Relaxed structures: CaMnFeGe2

Films of CaMnFeGe2 with (100) faces were cut to different thicknesses. Each has the bulk's composition, and bare surfaces. The in-plane lattice was held at the bulk's, and all atoms relaxed.

CaMnFeGe2 (I-4m2), spin-polarized, relaxed in PBEsol:
{"group": "I-4m2", "cell": {"a": 3.871, "c": 10.822}, "sites": [["Ca", "2a", 0, 0, 0], ["Fe", "2d", 0, 0.5, 0.75], ["Ge", "4e", 0, 0, 0.3783], ["Mn", "2c", 0, 0.5, 0.25]]}

The (100) surface of CaMnFeGe2 (I-4m2), 3.9 Å film, spin-polarized, relaxed in PBEsol:
10
Lattice="3.8706 0 0 0 10.8218 0 0 0 14.9354" pbc="T T F"
Ge 1.935 1.107 5.999
Mn 0 2.604 6.161
Ge 1.935 9.347 6.63
Ca 1.935 5.73 6.709
Fe 0 8.266 7.307
Fe 1.935 2.856 7.629
Ca 0 0.319 8.227
Ge 0 3.936 8.306
Mn 1.935 8.015 8.775
Ge 0 6.518 8.936

The (100) surface of CaMnFeGe2 (I-4m2), 5.8 Å film, spin-polarized, relaxed in PBEsol:
15
Lattice="3.8706 0 0 0 10.8218 0 0 0 16.8708" pbc="T T F"
Ge 1.935 9.445 6.333
Ge 1.935 1.256 6.401
Ca 1.935 5.562 6.445
Mn 0 2.547 6.768
Fe 0 8.267 6.824
Fe 1.935 2.696 8.435
Ge 0 4.199 8.435
Ge 0 6.639 8.435
Mn 1.935 8.118 8.435
Ca 0 10.766 8.435
Fe 0 8.267 10.047
Mn 0 2.547 10.103
Ca 1.935 5.562 10.426
Ge 1.935 1.256 10.47
Ge 1.935 9.445 10.537

The (100) surface of CaMnFeGe2 (I-4m2), 7.7 Å film, spin-polarized, relaxed in PBEsol:
20
Lattice="3.8706 0 0 0 10.8218 0 0 0 18.8062" pbc="T T F"
Ge 1.935 1.27 6.338
Ge 1.935 9.381 6.363
Ca 1.935 5.621 6.584
Mn 0 2.607 6.663
Fe 0 8.205 6.901
Fe 1.935 2.739 8.343
Ca 0 10.778 8.272
Ge 0 4.153 8.472
Mn 1.935 8.093 8.496
Ge 0 6.673 8.648
Ge 1.935 1.262 10.159
Mn 0 2.682 10.31
Ge 1.935 9.563 10.334
Ca 1.935 5.367 10.534
Fe 0 8.15 10.463
Fe 1.935 2.794 11.905
Mn 1.935 8.018 12.143
Ca 0 0.21 12.222
Ge 0 3.97 12.443
Ge 0 6.681 12.468
